Trigonal Hg2PF from first principles

Hg2PF was derived from Zn2PF (R-3m; itself made from MgS by substitution) by replacing Zn by Hg.

We optimised the atoms and lattice with plane-wave PBE in Quantum ESPRESSO, keeping the symmetry. For comparison we relaxed it with the machine-learned potential SevenNet-0.

Computing times, on virtual CPUs of a shared server
Method | k-points | One run
PBE (Quantum ESPRESSO) | 11×11×11 | 2.8 min on 2 CPUs
SevenNet-0 | n/a | under 1 s on 1 CPU
One run is the wall time to compute the 4-atom cell from scratch, at fixed geometry with those k-points, plus any analysis of its bands, orbitals and charges, which differs between methods.

A machine-learned potential finds that this structure, once disturbed, distorts and gains at least 174 meV per atom. The density of states is a broadened average over interpolated bands, and can be 20% or more from the value at the Fermi level itself. The formation energy's elemental references include orthorhombic P. The Fermi velocity is from interpolated bands, which at times puts it 10 to 20% too low.

data_Hg2PF
_symmetry_space_group_name_H-M 'R-3m'
_symmetry_Int_Tables_number 166
_cell_length_a 3.989
_cell_length_b 3.989
_cell_length_c 17.519
_cell_angle_alpha 90
_cell_angle_beta 90
_cell_angle_gamma 120
loop_
_atom_site_label
_atom_site_fract_x
_atom_site_fract_y
_atom_site_fract_z
F1 0 0 0
P1 0 0 0.5
Hg1 0 0 0.2461

At 0 K, SevenNet-0 finds it unstable, with imaginary vibration at the zone centre (down to 148i cm⁻¹).

Formation energy (eV/atom): PBE gives −0.276, SevenNet-0 gives −0.268
Volume per atom (Å³): PBE gives 20.12, SevenNet-0 gives 19.40
Density of states at E_F (states/eV per atom): PBE gives 0.34
Mean Fermi velocity (10⁵ m/s): PBE gives 5.6

It has no band gap in PBE.